Computed properties of KNaTaNbO6 (Pmmm)

KNaTaNbO6 was derived from Li2TaNbO6 (P4/m; itself made from LiTaO3 by substitution) by replacing Li by K, then replacing 50% of the K by Na in an ordered pattern.

PBEsol: plane-wave DFT (VASP), gave the structure
G0W0@PBE: many-body GW (VASP), at the PBEsol geometry
MACE-MPA-0: machine-learned potential, relaxed for itself

Computing times, on virtual CPUs of a shared server
Method | k-points | One run
PBEsol (VASP) | 5×5×7 | not given
r2SCAN (VASP) | 5×5×7 | not given
HSE06@PBE (GPAW) | 3×3×4 | 2.6 min on 4 CPUs
G0W0@PBE (VASP) | 2×2×3 | not given
MACE-MPA-0 | n/a | under 1 s on 1 CPU
One run is the wall time to compute the 10-atom cell from scratch, at fixed geometry with those k-points, plus any analysis of its bands, orbitals and charges, which differs between methods.

The G0W0@PBE gap is rough, as its k-mesh is coarse.

{"space_group": "Pmmm (No. 47)", "abc_angstrom": [3.966, 5.61, 5.612], "angles": [90, 90, 90], "sites": [["Na", "1d", 0.5, 0, 0.5], ["K", "1f", 0.5, 0.5, 0], ["O", "1b", 0.5, 0, 0], ["O", "4u", 0, 0.2478, 0.2518], ["O", "1h", 0.5, 0.5, 0.5], ["Nb", "1a", 0, 0, 0], ["Ta", "1g", 0, 0.5, 0.5]]}

Property | Method and value
Band gap (eV) | PBEsol gives 1.82, G0W0@PBE gives 2.94
Formation energy (eV/atom) | PBEsol gives −2.674, MACE-MPA-0 gives −2.690
Volume per atom (Å³) | PBEsol gives 12.49, MACE-MPA-0 gives 12.98
Bulk modulus (GPa) | PBEsol gives 199, MACE-MPA-0 gives 174
Harmonic-mean electron mass (m_e) | PBEsol gives 0.389
Long-wavelength refractive index | PBEsol gives 2.42

In PBEsol the gap is nearly direct; the valence edge is mainly O p; the conduction edge is mainly Nb d and Ta d. The hybrid HSE06@PBE in the program GPAW disagrees on the band gap, giving 3.72 eV.

At 0 K, PBEsol finds it unstable, with imaginary vibration at the zone centre (down to 136i cm⁻¹).